Relaxed structures: MnWO4

Films of MnWO4 with (001) faces were cut to different thicknesses. Each has the bulk's composition, and bare surfaces. The in-plane lattice was held at the bulk's, and all atoms relaxed.

MnWO4 (P2/c), spin-polarized, relaxed in PBEsol (VASP):
{"group": "P2/c", "cell": {"a": 4.734, "b": 5.713, "c": 4.983, "beta": 91.16}, "sites": [["Mn", "2f", 0.5, 0.3253, 0.25], ["O", "4g", 0.2156, 0.1066, 0.4362], ["O", "4g", 0.2584, 0.3758, 0.8999], ["W", "2e", 0, 0.1767, 0.75]]}

The (001) surface of MnWO4 (P2/c), 5.0 Å film, spin-polarized, relaxed in PBEsol (VASP):
12
Lattice="4.7334 0 0 0 5.7126 0 0 0 17.3613" pbc="T T F"
O 3.751 0.023 6.545
O 3.751 2.833 6.544
W 4.301 4.284 7.432
Mn 2.785 1.428 7.52
O 1.347 4.285 7.724
O 0.962 1.429 8.241
O 3.672 4.283 9.12
O 3.287 1.428 9.638
Mn 1.849 4.284 9.841
W 0.333 1.429 9.93
O 0.883 2.88 10.817
O 0.883 5.69 10.816

The (001) surface of MnWO4 (P2/c), 7.5 Å film, spin-polarized, relaxed in PBEsol (VASP):
18
Lattice="4.7334 0 0 0 5.7126 0 0 0 19.8492" pbc="T T F"
O 3.854 0.432 6.518
O 3.565 3.384 6.692
Mn 2.467 1.828 7.363
W 4.434 4.718 7.484
O 1.269 3.815 7.883
O 0.962 0.731 8.364
O 3.616 5.06 9.113
O 3.447 2.197 9.181
W 4.659 1.06 9.925
Mn 2.292 3.767 9.925
O 1.137 2.197 10.669
O 0.968 5.06 10.737
O 3.622 0.731 11.485
O 3.315 3.815 11.967
W 0.15 4.718 12.366
Mn 2.118 1.828 12.487
O 1.019 3.384 13.157
O 0.73 0.432 13.331

The (001) surface of MnWO4 (P2/c), 10.0 Å film, spin-polarized, relaxed in PBEsol (VASP):
24
Lattice="4.7334 0 0 0 5.7126 0 0 0 22.3372" pbc="T T F"
O 3.968 0.225 6.438
O 3.544 3.16 6.666
Mn 2.634 1.541 7.386
W 4.381 4.511 7.463
O 1.264 3.779 7.887
O 1.039 0.695 8.371
O 3.594 4.963 9.062
O 3.472 2.029 9.205
Mn 2.143 3.751 9.825
W 0.073 0.976 9.919
O 1.144 2.187 10.708
O 0.891 5.088 10.8
O 3.644 0.624 11.537
O 3.391 3.525 11.629
W 4.462 4.737 12.418
Mn 2.391 1.961 12.513
O 1.063 3.683 13.132
O 0.941 0.75 13.276
O 3.496 5.018 13.966
O 3.271 1.934 14.45
W 0.153 1.201 14.874
Mn 1.9 4.172 14.951
O 0.991 2.552 15.671
O 0.566 5.487 15.899
